Monoclinic KAgBiCl6 from first principles

The starting structure is a calculated one from the Alexandria database (agm005089737).

Our DFT code relaxed the cell in r2SCAN, with our DFT code's soft PAW datasets, plane waves to 500 eV, Gaussian smearing of 0.1 eV. A copy was also relaxed with the hybrid HSE06 (our DFT code) and PBEsol (our DFT code).

Computing times, on virtual CPUs of a shared AMD EPYC server
Method | k-points | One run
r2SCAN (our DFT code) | 5×5×5 | 1.8 min on 1 CPU
PBEsol (our DFT code) | 5×5×5 | 59 s on 1 CPU
MS1 (VASP) | 5×5×5 | not given
r2SCAN+SOC (our DFT code) | 5×5×5 | 86 s on 2 CPUs
HSE06 (our DFT code) | 5×5×5 | 66 s on 6 CPUs
One run is the wall time to compute the 9-atom cell from scratch, at fixed geometry with those k-points, plus any analysis of its bands, orbitals and charges, which differs between methods.

HSE06 tends to make a metal's bands too wide and its moments too large, so a GGA is often nearer to measurement. The density of states is a broadened average over interpolated bands, and can be 20% or more from the value at the Fermi level itself. A review of the runs doubts the density of states, as the average over energy may be far from the value at the Fermi level itself, and can even change the other way.

The crystal is monoclinic (C2). Its primitive cell in extended XYZ format, in Å:
9
Lattice="3.6003 -5.8413 0.0038 3.6003 5.8413 0.0038 -0.4752 0 6.7167" pbc="T T T"
Cl 4.153 -0.278 4.922
Cl 2.573 -0.278 1.802
Cl 4.492 3.61 5.032
Cl 2.233 3.61 1.692
Cl 0.95 2.07 4.701
Cl 5.775 2.07 2.023
K 3.6 -5.82 0.004
Ag 3.363 -2.032 3.362
Bi 3.363 1.96 3.362

Property | r2SCAN | HSE06 | PBEsol
Formation energy (eV/atom) | −1.179 | −1.022 | −1.035
Volume per atom (Å³) | 31.39 | 32.64 | 30.87
Bulk modulus (GPa) | n/a | n/a | 12
Density of states at E_F (states/eV per atom) | 0.60 | 0.59 | 0.60
Shear modulus (GPa) | n/a | n/a | 4

It has no band gap in r2SCAN, and the states at the Fermi level are mainly Cl p and Ag d. It has none in HSE06 either. Local-orbital LDA in the program CP2K disagrees on the volume per atom, giving 28.09 Å³. M11-L in the program VASP has no result, as it failed a test of convergence. The hybrid HSE06 in the program VASP has no result, as it failed a test of convergence.

At 0 K, r2SCAN finds no imaginary vibration at the zone centre, though the machine-learned potential PET-MAD-S 1.6 finds a vibration that is very soft or unstable.